Relaxed structures: ScCoFeGe2

In ScCoFeGe2, a fraction x of the Fe atoms was replaced by Mn. Every composition used one cell of 10 atoms with 2 of these sites, and the atoms and the lattice relaxed.

ScCoFeGe2 (F222), relaxed in r2SCAN (doubtful: a missing or small moment may come from starting with too little spin, or none):
{"group": "F222", "cell": {"a": 5.494, "b": 5.496, "c": 9.712}, "sites": [["Co", "4c", 0.25, 0.25, 0.25], ["Fe", "4d", 0.25, 0.25, 0.75], ["Ge", "8g", 0, 0, 0.3729], ["Sc", "4a", 0, 0, 0]]}

ScCoFeGe2 (F222), relaxed in PBEsol:
{"group": "F222", "cell": {"a": 5.453, "b": 5.455, "c": 9.724}, "sites": [["Co", "4c", 0.25, 0.25, 0.25], ["Fe", "4d", 0.25, 0.25, 0.75], ["Ge", "8g", 0, 0, 0.3741], ["Sc", "4a", 0, 0, 0]]}

ScCoFeGe2 (F222), relaxed in HSE06 (doubtful: a missing or small moment may come from starting with too little spin, or none):
{"group": "F222", "cell": {"a": 5.536, "b": 5.537, "c": 9.501}, "sites": [["Co", "4d", 0.25, 0.25, 0.75], ["Fe", "4c", 0.25, 0.25, 0.25], ["Ge", "8g", 0, 0, 0.3693], ["Sc", "4a", 0, 0, 0]]}

Sc2Co2MnFeGe4 (C222), spin-polarized, not the ground state, relaxed in PBEsol:
{"group": "C222", "cell": {"a": 5.398, "b": 10.056, "c": 5.391}, "sites": [["Co", "2b", 0, 0.5, 0], ["Co", "2d", 0, 0, 0.5], ["Fe", "2a", 0, 0, 0], ["Ge", "8l", 0.2437, 0.1287, 0.2429], ["Mn", "2c", 0, 0.5, 0.5], ["Sc", "4k", 0.25, 0.25, 0.7468]]}

Sc2Co2MnFeGe4 (C222), spin-polarized, not the ground state, relaxed in HSE06:
{"group": "C222", "cell": {"a": 5.422, "b": 10.914, "c": 5.423}, "sites": [["Co", "2b", 0, 0.5, 0], ["Co", "2d", 0, 0, 0.5], ["Fe", "2a", 0, 0, 0], ["Ge", "8l", 0.2475, 0.1404, 0.2475], ["Mn", "2c", 0, 0.5, 0.5], ["Sc", "4k", 0.25, 0.25, 0.751]]}

ScCoMnGe2 (F222), spin-polarized, relaxed in r2SCAN:
{"group": "F222", "cell": {"a": 5.393, "b": 5.394, "c": 10.619}, "sites": [["Co", "4d", 0.25, 0.25, 0.75], ["Ge", "8g", 0, 0, 0.3869], ["Mn", "4c", 0.25, 0.25, 0.25], ["Sc", "4a", 0, 0, 0]]}

ScCoMnGe2 (started in F222), spin-polarized, relaxed in PBEsol:
{"group": "I-4m2", "cell": {"a": 3.77, "c": 10.417}, "sites": [["Co", "2d", 0, 0.5, 0.75], ["Ge", "4e", 0, 0, 0.3839], ["Mn", "2c", 0, 0.5, 0.25], ["Sc", "2a", 0, 0, 0]]}

ScCoMnGe2 (F222), spin-polarized, relaxed in HSE06 (doubtful):
{"group": "F222", "cell": {"a": 5.464, "b": 5.473, "c": 11.003}, "sites": [["Co", "4d", 0.25, 0.25, 0.75], ["Ge", "8g", 0, 0, 0.3913], ["Mn", "4c", 0.25, 0.25, 0.25], ["Sc", "4a", 0, 0, 0]]}
